Relaxed structures: Be4TiV

Biaxial strain was applied to Be4TiV in the (110) plane. Positive strain is tensile. The atoms and the rest of the lattice relaxed, so that the only stress is the imposed one.

Be4TiV (F-43m), +0.8% biaxial strain in the (110) plane, spin-polarized, relaxed in PBEsol (GPAW):
{"group": "Imm2", "cell": {"a": 4.42, "b": 4.472, "c": 6.325}, "sites": [["Be", "4c", 0.2487, 0, 0.3756], ["Be", "4d", 0, 0.2483, 0.6245], ["Ti", "2a", 0, 0, 0.9993], ["V", "2b", 0, 0.5, 0.2504]]}

Be4TiV (F-43m), +1.6% biaxial strain in the (110) plane, spin-polarized, relaxed in PBEsol (GPAW):
{"group": "Imm2", "cell": {"a": 4.403, "b": 4.508, "c": 6.375}, "sites": [["Be", "4c", 0.2487, 0, 0.3755], ["Be", "4d", 0, 0.248, 0.6248], ["Ti", "2a", 0, 0, 0.9988], ["V", "2b", 0, 0.5, 0.2507]]}

Be4TiV (F-43m), +2.4% biaxial strain in the (110) plane, spin-polarized, relaxed in PBEsol (GPAW):
{"group": "Imm2", "cell": {"a": 4.388, "b": 4.543, "c": 6.425}, "sites": [["Be", "4c", 0.2488, 0, 0.3754], ["Be", "4d", 0, 0.2477, 0.625], ["Ti", "2a", 0, 0, 0.9983], ["V", "2b", 0, 0.5, 0.2509]]}

Be4TiV (F-43m), +2.4% biaxial strain in the (110) plane, other dimensions held, spin-polarized, relaxed in PBEsol (GPAW):
{"group": "Imm2", "cell": {"a": 4.437, "b": 4.543, "c": 6.425}, "sites": [["Be", "4c", 0.2488, 0, 0.3754], ["Be", "4d", 0, 0.248, 0.6248], ["Ti", "2a", 0, 0, 0.9988], ["V", "2b", 0, 0.5, 0.2507]]}
